Orthorhombic Li2ScFeF7 from first principles

The starting structure is that of Na2MgScF7 (Imma), with Mg replaced by Fe, and Na replaced by Li.

VASP relaxed the atoms and the lattice in PBE+U, with PBE PAW potentials (Li_sv, F, Sc_sv, Fe_pv), a 520 eV cutoff, Gaussian smearing of 0.05 eV, U = 5.3 eV on Fe d and 4×4×4 k-points along the computed cell's own vectors. r2SCAN was run once at that geometry, with no U, from the same starting spins. The spins are collinear and spin–orbit coupling is left out, so no moment has an orbital part. An atom's moment is the part within a sphere round it, so the atoms' moments needn't add up to the cell's. In a test, such moments on V to Ni lay typically 0.2 to 0.4 μB from measured ordered moments. In a test, a search of spin orders like the one below ended with antiparallel spins for three in four known antiferromagnets, and with parallel ones for seven in eight ferromagnets.

Computing times, on virtual CPUs of a shared server
Method | k-points | Work | Runs | Total CPU time
PBE+U (VASP) | 4×4×4 | 1 cell of 22 atoms, relaxed | 5 | 4.8 h
r2SCAN (VASP) | 4×4×4 | 1 cell of 22 atoms, fixed geometry | 1 | 1.9 h
A total includes any relaxation, mostly from another method's geometry, and further runs for band edges, spin states, other properties or references, whose cells and meshes can differ.

A machine-learned potential finds that the relaxed structure, once disturbed, distorts and gains about 71 meV per atom or more. The PBE+U formation energy is against the pure elements, each relaxed by the same method but with no U on Fe. It includes the fitted corrections of Wang et al. (2021) that the Materials Project uses: −0.462 eV for each F and −2.256 eV for each Fe. In a test on known compounds, such values lay typically 0.05 eV per atom from measured enthalpies, and over 0.18 in one case of ten. It doesn't show whether the crystal is stable against other compounds.

The crystal is orthorhombic (Imma). Its 22-atom cell in POSCAR format:
Li2ScFeF7
1.0
-3.8066 5.3422 3.5625
3.8066 -5.3422 3.5625
3.8066 5.3422 -3.5625
Li F Sc Fe
4 14 2 2
Direct
0.5 0 0.5
0 0 0
0.5 0.5 0.5
0.5 0 0
0.3313 0.7687 0.5626
0.7061 0.7687 0.9374
0.1026 0.6766 0.8268
0.3498 0.2758 0.6732
0.3498 0.6766 0.074
0.1026 0.2758 0.426
0.8974 0.7242 0.574
0.6502 0.3234 0.926
0.6502 0.7242 0.3268
0.8974 0.3234 0.1732
0.0843 0.8343 0.25
0.6687 0.2313 0.4374
0.2939 0.2313 0.0626
0.9157 0.1657 0.75
0 0.5 0.5
0.5 0.5 0
0 0 0.5
0 0.5 0

Spin moments in μB, in the same order of atoms:
PBE+U: 0.00 0.00 0.00 0.00 0.00 0.00 −0.02 0.02 −0.02 0.02 0.02 −0.02 0.02 −0.02 0.00 0.00 0.00 0.00 0.00 0.00 3.78 −3.78
r2SCAN: 0.00 0.00 0.00 0.00 0.00 0.00 −0.02 0.02 −0.02 0.02 0.02 −0.02 0.02 −0.02 0.00 0.00 0.00 0.00 0.00 0.00 3.69 −3.69

Net spin moment of the 22-atom cell: PBE+U gives 0.00 μB, r2SCAN gives 0.00 μB
Formation energy: PBE+U gives −3.336 eV/atom
Volume: PBE+U gives 13.17 Å³ per atom

In PBE+U the state given has antiparallel spins that cancel, and a gap at the computed k-points. Its spins started with sizes of 5 μB on Fe. The crystal was first relaxed from a start with parallel spins, and one other pattern of signs was then tried at that geometry. That lay 11 meV per atom of Fe below the first state, so it was relaxed in its turn and is the one given. The first had parallel spins, with a net moment of 8.00 μB for this cell. An order that wasn't tried may lie lower. The relaxation kept the symmetry of the atoms and their starting spins. Any distortions of under 0.02 Å were then averaged out.